Relaxed structures: MgCdZnSe2S

The Mg and Cd atoms of MgCdZnSe2S were arranged in different patterns on the sites that they share. All patterns used one cell of 24 atoms with 8 of these sites, and the atoms and the lattice relaxed.

MgCdZnSe2S (P1), relaxed in HSE06 (VASP):
24
Lattice="-0.0036 -8.2305 0.0002 -8.2447 -0.0036 0.0005 2.0626 2.0588 -8.7873" pbc="T T T"
Cd -2.13 -6.152 -8.695
Cd -1.996 -2.079 -8.696
Cd 1.995 -2.035 -8.696
Cd -6.117 2.034 -8.696
S -4.125 -6.175 -7.108
Se -0.002 -6.173 -7.135
Se -4.123 -2.06 -7.135
S -0.001 -2.058 -7.108
Zn -4.174 -4.174 -5.816
Zn 0.05 -4.058 -5.817
Zn -0.05 -0.057 -5.816
Zn -4.071 0.055 -5.816
S -6.185 -4.118 -4.516
Se -2.062 -4.116 -4.487
Se -6.183 -0.003 -4.487
S -2.061 -0.001 -4.516
Mg -2.045 -6.249 -3.063
Mg -6.205 -6.101 -3.063
Mg -6.165 -2.135 -3.062
Mg -2.081 -1.984 -3.063
Se -4.125 -6.174 -1.577
Se -0.001 -2.057 -1.578
Se -0.003 -6.173 -1.535
Se -4.123 -2.059 -1.535

MgCdZnSe2S (P1), relaxed in PBEsol (VASP):
24
Lattice="-0.0043 -8.164 0 -8.1797 -0.0043 -0.0001 2.0459 2.0421 -8.7319" pbc="T T T"
Cd -2.118 -6.1 -8.627
Cd -1.977 -2.067 -8.628
Cd 1.974 -2.016 -8.627
Cd -6.064 2.013 -8.628
S -4.094 -6.125 -7.054
Se -0.003 -6.123 -7.084
Se -4.091 -2.043 -7.085
S -0.002 -2.04 -7.054
Zn -4.143 -4.142 -5.788
Zn 0.051 -4.023 -5.789
Zn -0.051 -0.058 -5.788
Zn -4.037 0.057 -5.789
S -6.136 -4.085 -4.519
Se -2.046 -4.083 -4.481
Se -6.134 -0.003 -4.481
S -2.044 -0.001 -4.519
Mg -2.026 -6.203 -3.047
Mg -6.161 -6.047 -3.048
Mg -6.114 -2.123 -3.047
Mg -2.069 -1.963 -3.048
Se -4.094 -6.126 -1.556
Se -0.002 -2.042 -1.556
Se -0.004 -6.123 -1.504
Se -4.091 -2.043 -1.504

MgCdZnSe2S (P1), relaxed in r2SCAN (VASP):
24
Lattice="-0.0046 -8.1979 0.0008 -8.2162 -0.0047 0.0004 2.0557 2.0515 -8.7802" pbc="T T T"
Cd -2.128 -6.126 -8.682
Cd -1.986 -2.073 -8.682
Cd 1.983 -2.025 -8.683
Cd -6.092 2.023 -8.682
S -4.112 -6.151 -7.085
Se -0.004 -6.148 -7.12
Se -4.11 -2.051 -7.12
S -0.001 -2.049 -7.086
Zn -4.161 -4.158 -5.811
Zn 0.052 -4.043 -5.81
Zn -0.051 -0.057 -5.812
Zn -4.054 0.054 -5.81
S -6.163 -4.102 -4.524
Se -2.056 -4.099 -4.492
Se -6.161 -0.002 -4.492
S -2.053 0 -4.524
Mg -2.038 -6.223 -3.065
Mg -6.186 -6.075 -3.064
Mg -6.143 -2.127 -3.065
Mg -2.075 -1.974 -3.065
Se -4.111 -6.151 -1.581
Se -0.001 -2.05 -1.582
Se -0.004 -6.149 -1.535
Se -4.109 -2.053 -1.535

MgCdZnSe2S (P21), relaxed in HSE06 (VASP):
{"group": "P2_1", "cell": {"a": 5.81, "b": 5.816, "c": 9.276, "beta": 108.15}, "sites": [["Cd", "2a", 0.0941, 0.4894, 0.6788], ["Mg", "2a", 0.4175, 0.5115, 0.3199], ["S", "2a", 0.4319, 0.2428, 0.8526], ["Se", "2a", 0.0812, 0.2573, 0.1506], ["Se", "2a", 0.2654, 0.75, 0.5025], ["Zn", "2a", 0.2636, 0.999, 0.0009]]}

MgCdZnSe2S (P21), relaxed in PBEsol (VASP):
{"group": "P2_1", "cell": {"a": 5.755, "b": 5.765, "c": 9.238, "beta": 108.14}, "sites": [["Cd", "2a", 0.0937, 0.4882, 0.6795], ["Mg", "2a", 0.4176, 0.5128, 0.3186], ["S", "2a", 0.4315, 0.2446, 0.8549], ["Se", "2a", 0.0793, 0.2559, 0.149], ["Se", "2a", 0.2642, 0.749, 0.5031], ["Zn", "2a", 0.2641, 0.9995, 0.0009]]}

MgCdZnSe2S (P21), relaxed in r2SCAN (VASP):
{"group": "P2_1", "cell": {"a": 5.789, "b": 5.795, "c": 9.261, "beta": 108.08}, "sites": [["Cd", "2a", 0.0948, 0.489, 0.6799], ["Mg", "2a", 0.4171, 0.5118, 0.3196], ["S", "2a", 0.4333, 0.2423, 0.8541], ["Se", "2a", 0.0811, 0.2577, 0.1494], ["Se", "2a", 0.2655, 0.7503, 0.5027], ["Zn", "2a", 0.264, 0.9989, 0.0008]]}

MgCdZnSe2S (P1), P1 order with 56% unlike pairs, relaxed in PBEsol (VASP):
24
Lattice="-0.0095 -8.1539 -0.0026 -8.1621 0.0066 -0.002 2.0408 2.034 -8.7579" pbc="T T T"
Cd -6.065 -6.128 -8.636
Cd -2.118 -6.076 -8.624
Cd -1.976 -2.081 -8.6
Mg 1.95 -2.039 -8.593
S -4.09 -6.114 -7.057
Se -0.011 -6.112 -7.079
Se -4.125 -2.036 -7.104
S 0.034 -2.045 -7.063
Zn -4.137 -4.13 -5.793
Zn 0.046 -4.019 -5.782
Zn -0.055 -0.063 -5.793
Zn -4.024 0.055 -5.788
S -6.127 -4.113 -4.531
Se -2.046 -4.076 -4.475
Se -6.127 0.044 -4.487
S -2.036 -0.002 -4.506
Mg -2.012 -6.192 -3.029
Mg -6.164 -6.024 -3.005
Cd -6.109 -2.107 -2.993
Mg -2.049 -1.963 -3.037
Se -4.083 -6.106 -1.538
Se -0.015 -6.063 -1.44
Se -0.058 -2.096 -1.443
Se -4.023 -2.038 -1.436

MgCdZnSe2S (P1), P1 order with 56% unlike pairs, relaxed in r2SCAN (VASP):
24
Lattice="-0.0098 -8.1967 -0.0046 -8.206 0.0063 -0.0038 2.0499 2.0427 -8.7867" pbc="T T T"
Cd -6.1 -6.153 -8.667
Cd -2.131 -6.106 -8.668
Cd -1.987 -2.093 -8.632
Mg 1.963 -2.055 -8.63
S -4.109 -6.15 -7.076
Se -0.019 -6.145 -7.104
Se -4.159 -2.051 -7.135
S 0.048 -2.06 -7.093
Zn -4.16 -4.152 -5.807
Zn 0.044 -4.045 -5.8
Zn -0.056 -0.064 -5.813
Zn -4.047 0.045 -5.801
S -6.164 -4.149 -4.54
Se -2.057 -4.092 -4.481
S -2.044 -0.007 -4.503
Se -6.165 0.051 -4.498
Mg -2.024 -6.219 -3.046
Mg -6.199 -6.062 -3.017
Cd -6.151 -2.119 -3.005
Mg -2.055 -1.979 -3.04
Se -4.106 -6.134 -1.568
Se -0.018 -6.085 -1.46
Se -4.039 -2.049 -1.456
Se -0.069 -2.112 -1.44

MgCdZnSe2S (P1), P1 order with 50% unlike pairs, relaxed in HSE06 (VASP):
24
Lattice="-0.0117 -8.2289 -0.0001 -8.2287 0.0046 0.0002 2.0603 2.056 -8.8038" pbc="T T T"
Cd -2.008 -2.077 -8.663
Cd 2.003 -2.032 -8.684
Mg -6.094 -6.188 -8.649
Mg -2.152 -6.155 -8.631
S -4.134 -6.166 -7.162
Se 0.001 -6.167 -7.219
Se -4.127 -2.06 -7.097
S 0.008 -2.06 -7.104
Zn -0.033 -0.032 -5.851
Zn -4.193 -4.189 -5.815
Zn 0.065 -4.08 -5.841
Zn -4.079 0.077 -5.83
S -2.053 0.013 -4.593
S -6.182 -4.123 -4.483
Se -2.059 -4.125 -4.534
Se -6.175 0.015 -4.48
Cd -2.041 -6.251 -2.978
Mg -6.194 -6.105 -3.022
Mg -6.157 -2.117 -3.043
Cd -2.088 -1.977 -3.002
Se 0.058 -1.994 -1.466
Se -4.184 -6.232 -1.443
Se 0.063 -6.229 -1.409
Se -4.187 -1.999 -1.411

MgCdZnSe2S (P1), P1 order with 50% unlike pairs, relaxed in PBEsol (VASP):
24
Lattice="-0.0119 -8.1577 -0.0002 -8.1567 0.0042 -0.0002 2.0419 2.0381 -8.7601" pbc="T T T"
Mg -6.044 -6.138 -8.592
Mg -2.134 -6.1 -8.578
Cd -1.982 -2.068 -8.619
Cd 1.98 -2.009 -8.63
Se -0.004 -6.115 -7.156
S -4.097 -6.113 -7.1
Se -4.086 -2.04 -7.06
S 0.005 -2.042 -7.059
Zn -4.154 -4.151 -5.791
Zn 0.062 -4.038 -5.814
Zn -0.04 -0.04 -5.82
Zn -4.037 0.077 -5.799
S -2.035 0.01 -4.575
S -6.128 -4.086 -4.496
Se -2.042 -4.084 -4.519
Se -6.122 0.01 -4.478
Cd -2.018 -6.196 -2.974
Mg -6.145 -6.045 -3.022
Mg -6.1 -2.109 -3.039
Cd -2.075 -1.957 -2.988
Se 0.051 -1.983 -1.461
Se -4.141 -6.175 -1.445
Se 0.056 -6.167 -1.397
Se -4.146 -1.99 -1.399

MgCdZnSe2S (P1), P1 order with 50% unlike pairs, relaxed in r2SCAN (VASP):
24
Lattice="-0.0114 -8.1984 0.0005 -8.1997 0.0048 -0.0003 2.0525 2.0489 -8.7944" pbc="T T T"
Cd 1.991 -2.02 -8.671
Mg -6.076 -6.165 -8.635
Mg -2.142 -6.133 -8.616
Cd -1.996 -2.073 -8.645
Se 0.002 -6.143 -7.201
S -4.12 -6.143 -7.148
Se -4.114 -2.053 -7.08
S 0.01 -2.051 -7.078
Zn -4.177 -4.178 -5.811
Zn 0.071 -4.063 -5.831
Zn -0.035 -0.031 -5.841
Zn -4.066 0.081 -5.828
S -2.048 0.015 -4.605
S -6.158 -4.108 -4.488
Se -2.051 -4.111 -4.541
Se -6.153 0.016 -4.483
Cd -2.033 -6.229 -2.978
Mg -6.172 -6.081 -3.023
Mg -6.135 -2.11 -3.045
Cd -2.087 -1.967 -3.007
Se 0.056 -1.983 -1.469
Se -4.171 -6.211 -1.441
Se 0.065 -6.206 -1.406
Se -4.176 -1.993 -1.407
